Relaxed structures: Ga4Al3As7

In Ga4Al3As7, one Ga atom in 8 (site 2 of 2) was replaced by Zn or Ge. All runs used one cell of 28 atoms, in which the atoms and the lattice relaxed.

Ga4Al3As7 (P1), relaxed in PBEsol (GPAW):
28
Lattice="6.3584 -2.8449 -0.0007 -1.2739 5.6888 8.9011 -1.2717 -5.686 8.8996" pbc="T T T"
As 0.631 -0.204 1.913
Al 5.085 -1.628 2.544
As 3.18 -3.046 3.182
Al 1.271 -1.63 3.814
As 5.719 -0.202 4.446
Al 3.816 -4.472 5.084
Al 3.815 1.216 5.084
As 1.91 -0.204 5.715
Ga 0.002 -4.469 6.359
Ga 0.001 1.218 6.359
As 4.448 -3.049 6.987
Ga 2.544 -1.622 7.629
As 0.634 -3.044 8.264
As 0.633 2.643 8.265
Ga 5.084 -4.466 8.898
Ga 5.083 1.222 8.899
As 3.179 -5.892 9.54
As 3.178 -0.205 9.541
Ga 1.269 -4.469 10.169
Ga 1.268 1.218 10.17
As -0.642 -0.203 10.814
Al 3.812 -1.627 11.444
As 1.907 -3.044 12.082
Al -0.002 -1.628 12.714
As 4.447 -0.201 13.346
As 0.637 -0.203 14.615
As 3.176 -3.048 15.887
Ga 1.271 -1.62 16.53

Zn substituting for Ga (site 2 of 2) in Ga4Al3As7 (P1), 1 in 8, relaxed in PBEsol (GPAW):
28
Lattice="6.3517 -2.837 -0.0017 -1.2842 5.6501 8.8994 -1.2776 -5.6834 8.9216" pbc="T T T"
As 0.623 -0.206 1.927
Al 5.073 -1.61 2.558
As 3.179 -3.046 3.205
Al 1.277 -1.622 3.839
As -0.622 2.607 4.467
Al 3.804 -4.461 5.123
Al 3.812 1.167 5.066
As 1.893 -0.199 5.739
Zn -0.007 1.194 6.346
As 4.467 -3.035 7
Ga 2.542 -1.646 7.61
As 0.617 2.592 8.24
As 0.617 -3.043 8.284
Ga 5.049 -4.459 8.897
Ga -1.264 4.024 8.896
As 3.165 -0.223 9.541
As 3.158 -5.896 9.558
Ga 1.253 -4.472 10.187
Ga 1.258 1.219 10.157
As -0.643 -0.212 10.815
Al 3.797 -1.641 11.45
As 1.892 -3.055 12.103
Al -0.036 -1.652 12.715
As 4.425 -0.224 13.365
As 0.613 -0.243 14.63
Ga -1.289 1.18 15.275
As 3.151 -3.081 15.905
Ga 1.235 -1.664 16.549

Ge substituting for Ga (site 2 of 2) in Ga4Al3As7 (P1), 1 in 8, relaxed in PBEsol (GPAW):
28
Lattice="6.3743 -2.8596 0.0203 -1.2596 5.6911 8.9363 -1.2497 -5.7248 8.9593" pbc="T T T"
As 0.645 -0.211 1.918
Al 5.1 -1.653 2.551
As 3.194 -3.056 3.227
Al 1.269 -1.645 3.825
As 5.718 -0.197 4.453
Al 3.846 -4.498 5.118
As 1.939 -0.24 5.75
Ga 0.025 -4.497 6.397
Ge 0.005 1.222 6.39
As 4.461 -3.104 7.067
Ga 2.564 -1.638 7.702
As 0.672 -3.089 8.318
As 0.666 2.638 8.344
Ga -1.226 -1.656 8.966
Ga 5.1 1.209 8.956
As 3.222 -5.944 9.606
As 3.209 -0.23 9.614
Ga 1.309 -4.514 10.231
Ga 1.29 1.186 10.252
As -0.63 -0.229 10.888
Al 3.839 -1.658 11.526
As 1.931 -3.082 12.152
Al 0.034 -1.648 12.788
As 4.489 -0.238 13.434
Al 2.567 -4.487 14.071
As 0.682 -0.23 14.698
As 3.229 -3.097 15.989
Ga 1.325 -1.654 16.614
